HfWMo2SeTe7 (Pm)

HfWMo2SeTe7 was built from W2Mo2SeTe7 (Pm; itself made from MoTe2 by substitution) by replacing 50% of the W by Hf in an ordered pattern.

We optimised the atoms and lattice with plane-wave rev-vdW-DF2 in VASP, keeping the symmetry. We then ran r2SCAN (GPAW) on the result.

Computing times, on virtual CPUs of a shared server
Method | k-points | One run
rev-vdW-DF2 (VASP) | 5×9×2 | not given
r2SCAN (GPAW) | 5×9×2 | 4.7 min on 8 CPUs
HSE06 (VASP) | 3×5×1 | not given
One run is the wall time to compute the 12-atom cell from scratch, at fixed geometry with those k-points, plus any analysis of its bands, orbitals and charges, which differs between methods.

The density of states is a broadened average over interpolated bands, and can be 20% or more from the value at the Fermi level itself.

The crystal is monoclinic (Pm). Its primitive cell in fractional coordinates:
a, b, c = 6.222, 3.573, 13.844 Å; α, β, γ = 90°, 90.11°, 90°
Se 0.6621 0 0.6194
Mo 0.1661 0.5 0.2533
Mo 0.6662 0 0.2526
Te 0.1779 0.5 0.6158
Te 0.8336 0.5 0.1232
Te 0.8332 0.5 0.3827
Te 0.174 0.5 0.8726
Te 0.3317 0 0.123
Te 0.3344 0 0.3825
Te 0.6626 0 0.8889
Hf 0.8061 0.5 0.7408
W 0.3521 0 0.745

Property | rev-vdW-DF2 | r2SCAN
Formation energy (eV/atom) | −0.345 | n/a
Volume per atom (Å³) | 25.65 | n/a
Density of states within 0.4 eV of E_F (states/eV per atom) | 0.36 | 0.29

It has no band gap in rev-vdW-DF2, and the states at the Fermi level are mainly Te p and W d.

Its rev-vdW-DF2 energy of mixing from W2Mo2SeTe7 and Hf2Mo2SeTe7 in the Pm structure is +8 meV/atom.